Trigonal In2AlPAs2 from first principles

The starting structure is that of InAs (F-43m), with 1/3 of the In replaced by Al and 1/3 of the As replaced by P in one ordered arrangement.

Method
Structure relaxed by PBEsol in the program VASP. Also run on that structure: the hybrid HSE06 (PySCF) and r2SCAN (GPAW). Relaxed separately: the machine-learned potential PET-OMAD-S.

Computing times, on virtual CPUs of a shared server
Method | k-points | One run
PBEsol (VASP) | 10×10×4 | not given
r2SCAN (GPAW) | 10×10×4 | 93 s on 6 CPUs
HSE06 (PySCF) | 5×5×2 | not given
PET-OMAD-S | n/a | under 1 s on 1 CPU
One run is the wall time to compute the 6-atom cell from scratch, at fixed geometry with those k-points, plus any analysis of its bands, orbitals and charges, which differs between methods.

The formation energy's elemental references include orthorhombic P.

Structure
The crystal is trigonal (P3m1). Its primitive cell in JSON:
{"lattice_angstrom": [[4.1576, 0.0, 0.0], [-2.0788, 3.6006, 0.0], [0.0, 0.0, 10.1933]], "species": ["Al", "P", "As", "As", "In", "In"], "fractional": [[0.0, 0.0, 0.2509], [0.6667, 0.3333, 0.6665], [0.0, 0.0, 0.0107], [0.3333, 0.6667, 0.3235], [0.6667, 0.3333, 0.9155], [0.3333, 0.6667, 0.5829]]}

Al has 4 As at 2.45 to 2.51 Å.

Properties
Property | Method and value
Band gap (eV) | PBEsol gives 0.47, HSE06 gives 1.17, r2SCAN gives 1.02
Formation energy (eV/atom) | PBEsol gives −0.264, PET-OMAD-S gives −0.263
Volume per atom (Å³) | PBEsol gives 25.43, PET-OMAD-S gives 25.46
Bulk modulus (GPa) | PET-OMAD-S gives 61
Harmonic-mean electron mass (m_e) | PBEsol gives 0.043, r2SCAN gives 0.077
Harmonic-mean hole mass (m_e) | PBEsol gives 0.10, r2SCAN gives 0.17

In PBEsol the gap is direct; the valence edge is mainly As p; the conduction edge is mainly In s, As s and P s.

Stability
At 0 K, PET-OMAD-S finds no imaginary vibration in a supercell of 24 atoms.